Relaxed structures: Pt2NiAl3

Biaxial strain was applied to Pt2NiAl3 in the (11-20) plane. Positive strain is tensile. Indices refer to the conventional cell of the ordered crystal (R3m). On the cubic axes of the simpler crystal in which Al and Ni aren't told apart, (11-20) is of the type {110}. The atoms and the rest of the lattice relaxed, so that the only stress is the imposed one.

Pt2NiAl3 (R3m), -0.5% biaxial strain in the (11-20) plane, relaxed in r2SCAN:
{"group": "Cm", "cell": {"a": 6.975, "b": 4.077, "c": 7.302, "beta": 108.57}, "sites": [["Al", "2a", 0.1207, 0.5, 0.8655], ["Al", "2a", 0.3759, 0.5, 0.624], ["Al", "2a", 0.3834, 0, 0.1446], ["Ni", "2a", 0.1189, 0, 0.3626], ["Pt", "2a", 0.0011, 0.5, 0.5048], ["Pt", "2a", 0.5, 0.5, 0.9986]]}

Pt2NiAl3 (R3m), -0.5% biaxial strain in the (11-20) plane, relaxed in PBEsol:
{"group": "Cm", "cell": {"a": 6.952, "b": 4.065, "c": 7.301, "beta": 108.5}, "sites": [["Al", "2a", 0.1204, 0.5, 0.865], ["Al", "2a", 0.3755, 0.5, 0.6224], ["Al", "2a", 0.3843, 0, 0.147], ["Ni", "2a", 0.1187, 0, 0.3622], ["Pt", "2a", 0.0012, 0.5, 0.5052], ["Pt", "2a", 0.4998, 0.5, 0.9981]]}

Pt2NiAl3 (R3m), -0.5% biaxial strain in the (11-20) plane, relaxed in HSE06:
{"group": "Cm", "cell": {"a": 6.908, "b": 4.045, "c": 7.415, "beta": 108.09}, "sites": [["Al", "2a", 0.119, 0.5, 0.8613], ["Al", "2a", 0.3765, 0.5, 0.6254], ["Al", "2a", 0.3866, 0, 0.1525], ["Ni", "2a", 0.1166, 0, 0.3565], ["Pt", "2a", 0.0019, 0.5, 0.5077], ["Pt", "2a", 0.4994, 0.5, 0.9966]]}

Pt2NiAl3 (R3m), +0.5% biaxial strain in the (11-20) plane, relaxed in r2SCAN:
{"group": "Cm", "cell": {"a": 7.045, "b": 4.015, "c": 7.376, "beta": 108.57}, "sites": [["Al", "2a", 0.1226, 0.5, 0.8639], ["Al", "2a", 0.3738, 0.5, 0.6254], ["Al", "2a", 0.3805, 0, 0.1472], ["Ni", "2a", 0.1219, 0, 0.3599], ["Pt", "2a", 0.0023, 0.5, 0.5054], ["Pt", "2a", 0.499, 0.5, 0.9981]]}

Pt2NiAl3 (R3m), +0.5% biaxial strain in the (11-20) plane, relaxed in PBEsol:
{"group": "Cm", "cell": {"a": 7.022, "b": 4.001, "c": 7.375, "beta": 108.5}, "sites": [["Al", "2a", 0.1225, 0.5, 0.8634], ["Al", "2a", 0.3732, 0.5, 0.624], ["Al", "2a", 0.3812, 0, 0.1496], ["Ni", "2a", 0.1219, 0, 0.3596], ["Pt", "2a", 0.0024, 0.5, 0.5057], ["Pt", "2a", 0.4989, 0.5, 0.9977]]}

Pt2NiAl3 (R3m), +0.5% biaxial strain in the (11-20) plane, relaxed in HSE06:
{"group": "Cm", "cell": {"a": 6.978, "b": 3.976, "c": 7.49, "beta": 108.09}, "sites": [["Al", "2a", 0.1213, 0.5, 0.8599], ["Al", "2a", 0.3743, 0.5, 0.6268], ["Al", "2a", 0.3829, 0, 0.1552], ["Ni", "2a", 0.1199, 0, 0.3538], ["Pt", "2a", 0.0034, 0.5, 0.5084], ["Pt", "2a", 0.4982, 0.5, 0.996]]}

Pt2NiAl3 (R3m), +1% biaxial strain in the (11-20) plane, relaxed in r2SCAN:
{"group": "Cm", "cell": {"a": 7.08, "b": 3.983, "c": 7.412, "beta": 108.57}, "sites": [["Al", "2a", 0.1237, 0.5, 0.8631], ["Al", "2a", 0.3727, 0.5, 0.6261], ["Al", "2a", 0.379, 0, 0.1487], ["Ni", "2a", 0.1233, 0, 0.3586], ["Pt", "2a", 0.0028, 0.5, 0.5057], ["Pt", "2a", 0.4986, 0.5, 0.9979]]}

Pt2NiAl3 (R3m), +1% biaxial strain in the (11-20) plane, relaxed in PBEsol:
{"group": "Cm", "cell": {"a": 7.057, "b": 3.967, "c": 7.411, "beta": 108.5}, "sites": [["Al", "2a", 0.1204, 0.5, 0.849], ["Al", "2a", 0.128, 0, 0.3754], ["Al", "2a", 0.3763, 0, 0.1374], ["Ni", "2a", 0.3767, 0.5, 0.6417], ["Pt", "2a", 0.0015, 0, 0.0025], ["Pt", "2a", 0.4971, 0, 0.4941]]}

Pt2NiAl3 (R3m), +1% biaxial strain in the (11-20) plane, relaxed in HSE06:
{"group": "Cm", "cell": {"a": 7.012, "b": 3.941, "c": 7.527, "beta": 108.09}, "sites": [["Al", "2a", 0.1188, 0.5, 0.8435], ["Al", "2a", 0.1269, 0, 0.3726], ["Al", "2a", 0.3775, 0, 0.1407], ["Ni", "2a", 0.3786, 0.5, 0.6476], ["Pt", "2a", 0.0024, 0, 0.0043], ["Pt", "2a", 0.4959, 0, 0.4913]]}

Pt2NiAl3 (R3m), +1% biaxial strain in the (11-20) plane, other dimensions held, relaxed in r2SCAN:
{"group": "Cm", "cell": {"a": 7.08, "b": 4.047, "c": 7.412, "beta": 108.57}, "sites": [["Al", "2a", 0.1191, 0.5, 0.8528], ["Al", "2a", 0.126, 0, 0.3751], ["Al", "2a", 0.3777, 0, 0.1359], ["Ni", "2a", 0.3785, 0.5, 0.6399], ["Pt", "2a", 0.0009, 0, 0.0019], ["Pt", "2a", 0.4978, 0, 0.4945]]}

Pt2NiAl3 (R3m), +1% biaxial strain in the (11-20) plane, other dimensions held, relaxed in PBEsol:
{"group": "Cm", "cell": {"a": 7.057, "b": 4.034, "c": 7.411, "beta": 108.5}, "sites": [["Al", "2a", 0.1183, 0.5, 0.8503], ["Al", "2a", 0.1267, 0, 0.3768], ["Al", "2a", 0.3778, 0, 0.1363], ["Ni", "2a", 0.3786, 0.5, 0.6402], ["Pt", "2a", 0.001, 0, 0.0022], ["Pt", "2a", 0.4977, 0, 0.4942]]}

Pt2NiAl3 (R3m), +1% biaxial strain in the (11-20) plane, other dimensions held, relaxed in HSE06:
{"group": "Cm", "cell": {"a": 7.012, "b": 4.009, "c": 7.527, "beta": 108.09}, "sites": [["Al", "2a", 0.1165, 0.5, 0.8447], ["Al", "2a", 0.1256, 0, 0.3739], ["Al", "2a", 0.379, 0, 0.14], ["Ni", "2a", 0.3805, 0.5, 0.646], ["Pt", "2a", 0.0017, 0, 0.0041], ["Pt", "2a", 0.4967, 0, 0.4913]]}
